Relaxed structures: Fe4CoPdNi2

Biaxial strain was applied to Fe4CoPdNi2 in the (001) plane. Positive strain is tensile. Indices refer to the conventional cell of the ordered crystal (Amm2). On the hexagonal axes of the simpler crystal in which Fe and Ni aren't told apart, (001) is of the type {10-10}. The atoms and the rest of the lattice relaxed, so that the only stress is the imposed one.

Fe4CoPdNi2 (Amm2), +1.5% biaxial strain in the (001) plane, spin-polarized, relaxed in PBEsol:
{"group": "Amm2", "cell": {"a": 4.198, "b": 5.145, "c": 8.641}, "sites": [["Co", "2b", 0.5, 0, 0.7223], ["Fe", "4d", 0, 0.2484, 0.7823], ["Fe", "4e", 0.5, 0.2416, 0.4635], ["Ni", "2a", 0, 0, 0.5346], ["Ni", "2b", 0.5, 0, 0.2156], ["Pd", "2a", 0, 0, 0.0359]]}

Fe4CoPdNi2 (Amm2), +3% biaxial strain in the (001) plane, spin-polarized, relaxed in PBEsol:
{"group": "Amm2", "cell": {"a": 4.26, "b": 5.221, "c": 8.542}, "sites": [["Co", "2b", 0.5, 0, 0.725], ["Fe", "4d", 0, 0.2494, 0.78], ["Fe", "4e", 0.5, 0.241, 0.4662], ["Ni", "2a", 0, 0, 0.533], ["Ni", "2b", 0.5, 0, 0.2164], ["Pd", "2a", 0, 0, 0.0332]]}

Fe4CoPdNi2 (Amm2), +4.5% biaxial strain in the (001) plane, spin-polarized, relaxed in PBEsol:
{"group": "Amm2", "cell": {"a": 4.322, "b": 5.297, "c": 8.444}, "sites": [["Co", "2b", 0.5, 0, 0.728], ["Fe", "4d", 0, 0.249, 0.2774], ["Fe", "4e", 0.5, 0.2401, 0.4693], ["Ni", "2a", 0, 0, 0.5314], ["Ni", "2b", 0.5, 0, 0.2174], ["Pd", "2a", 0, 0, 0.0298]]}

Fe4CoPdNi2 (Amm2), +4.5% biaxial strain in the (001) plane, other dimensions held, spin-polarized, relaxed in PBEsol:
{"group": "Amm2", "cell": {"a": 4.322, "b": 5.297, "c": 8.748}, "sites": [["Co", "2b", 0.5, 0, 0.7266], ["Fe", "4d", 0, 0.249, 0.7787], ["Fe", "4e", 0.5, 0.241, 0.4667], ["Ni", "2a", 0, 0, 0.5325], ["Ni", "2b", 0.5, 0, 0.2169], ["Pd", "2a", 0, 0, 0.0331]]}
